Relaxed structures: AuCuF6

In AuCuF6, every F atom was replaced by Cl or Br. Each began in the structure of AuCuF6, and the atoms and the lattice relaxed within its symmetry.

AuCuF6 (R-3), relaxed in r2SCAN (our DFT code):
{"group": "R-3", "cell": {"a": 5.327, "c": 13.695}, "sites": [["Au", "3b", 0, 0, 0.5], ["Cu", "3a", 0, 0, 0], ["F", "18f", 0.0054, 0.5921, 0.7486]]}

AuCuF6 (R-3), relaxed in SG4 (VASP):
{"group": "R-3", "cell": {"a": 5.39, "c": 13.696}, "sites": [["Au", "3b", 0, 0, 0.5], ["Cu", "3a", 0, 0, 0], ["F", "18f", 0.004, 0.5851, 0.7488]]}

AuCuF6 (R-3), relaxed in rev-vdW-DF2 (CP2K):
{"group": "R-3", "cell": {"a": 5.124, "c": 14.106}, "sites": [["Au", "3b", 0, 0, 0.5], ["Cu", "3a", 0, 0, 0], ["F", "18f", 0.0039, 0.3686, 0.7487]]}

AuCuCl6 (R-3), relaxed in HISS (our DFT code):
{"group": "R-3", "cell": {"a": 6.18, "c": 16.391}, "sites": [["Au", "3b", 0, 0, 0.5], ["Cl", "18f", 0.0153, 0.3681, 0.2486], ["Cu", "3a", 0, 0, 0]]}

AuCuCl6 (R-3), relaxed in rev-vdW-DF2 (CP2K):
{"group": "R-3", "cell": {"a": 6.067, "c": 16.494}, "sites": [["Au", "3b", 0, 0, 0.5], ["Cl", "18f", 0.0003, 0.6566, 0.7486], ["Cu", "3a", 0, 0, 0]]}

AuCuBr6 (R-3), relaxed in SG4 (VASP):
{"group": "R-3", "cell": {"a": 6.588, "c": 16.775}, "sites": [["Au", "3b", 0, 0, 0.5], ["Br", "18f", 0.0003, 0.6384, 0.2532], ["Cu", "3a", 0, 0, 0]]}

AuCuBr6 (R-3), relaxed in HISS (our DFT code):
{"group": "R-3", "cell": {"a": 6.576, "c": 17.211}, "sites": [["Au", "3b", 0, 0, 0.5], ["Br", "18f", 0.0125, 0.6483, 0.2501], ["Cu", "3a", 0, 0, 0]]}

AuCuBr6 (R-3), relaxed in HSE06 (VASP):
{"group": "R-3", "cell": {"a": 6.66, "c": 17.151}, "sites": [["Au", "3b", 0, 0, 0.5], ["Br", "18f", 0.0085, 0.3686, 0.2513], ["Cu", "3a", 0, 0, 0]]}

AuCuBr6 (R-3), relaxed in rev-vdW-DF2 (CP2K):
{"group": "R-3", "cell": {"a": 6.465, "c": 17.459}, "sites": [["Au", "3b", 0, 0, 0.5], ["Br", "18f", 0.0023, 0.3414, 0.7482], ["Cu", "3a", 0, 0, 0]]}
